Computed properties of Pd2Pb2SeS (Pc)

This crystal was built from PdSnS (Pca21) by replacing Sn by Pb, then making a 2 + 2 superlattice of S and Se (100) planes (on the ordered crystal's own axes).

How was it computed?
VASP relaxed the cell in r2SCAN, with PBE PAW potentials (S, Se, Pd, Pb_d), a 450 eV cutoff, Gaussian smearing of 0.1 eV. That geometry also served for the hybrid HSE06 (VASP). A copy was also relaxed with PBEsol (VASP).

Computing times, on virtual CPUs of a shared Intel Xeon server
Method | k-points | One run
r2SCAN (VASP) | 5×5×5 | not given
r2SCAN (GPAW) | 5×5×5 | 5.9 min on 8 CPUs
PBEsol (VASP) | 5×5×5 | not given
MS2 (VASP) | 5×5×5 | not given
rMS-RPBEl (VASP) | 5×5×5 | not given
HSE06 (VASP) | 6×6×6 | not given
One run is the wall time to compute the 12-atom cell from scratch, at fixed geometry with those k-points, plus any analysis of its bands, orbitals and charges, which differs between methods. HSE06 (VASP) takes its exact exchange from every second k-point along each axis.

The formation energy's elemental references include the S8 molecule. HSE06 tends to make a metal's bands too wide and its moments too large, so a GGA is often nearer to measurement. The density of states is a broadened average over interpolated bands, and can be 20% or more from the value at the Fermi level itself.

What does the calculation predict?
Property | Method and value
Formation energy (eV/atom) | r2SCAN gives −0.419, PBEsol gives −0.367
Volume per atom (Å³) | r2SCAN gives 21.64, PBEsol gives 20.95
Density of states within 0.4 eV of E_F (states/eV per atom) | r2SCAN gives 0.29, HSE06 gives 0.20, PBEsol gives 0.31

It has no band gap in r2SCAN. It has none in HSE06 either.

What is known of its stability?
At 0 K, the machine-learned potential MACE-MPA-0 finds no imaginary vibration at the zone centre.

Where are the atoms?
data_Pd2Pb2SeS
_symmetry_space_group_name_H-M 'Pc'
_symmetry_Int_Tables_number 7
_cell_length_a 6.269
_cell_length_b 6.42
_cell_length_c 6.452
_cell_angle_alpha 90
_cell_angle_beta 90.98
_cell_angle_gamma 90
loop_
_atom_site_label
_atom_site_fract_x
_atom_site_fract_y
_atom_site_fract_z
Se1 0.1277 0.6239 0.3606
S1 0.8673 0.1235 0.3666
Pd1 0.2239 0.2621 0.4957
Pd2 0.7734 0.2245 0.0028
Pb1 0.6427 0.624 0.1177
Pb2 0.365 0.1195 0.126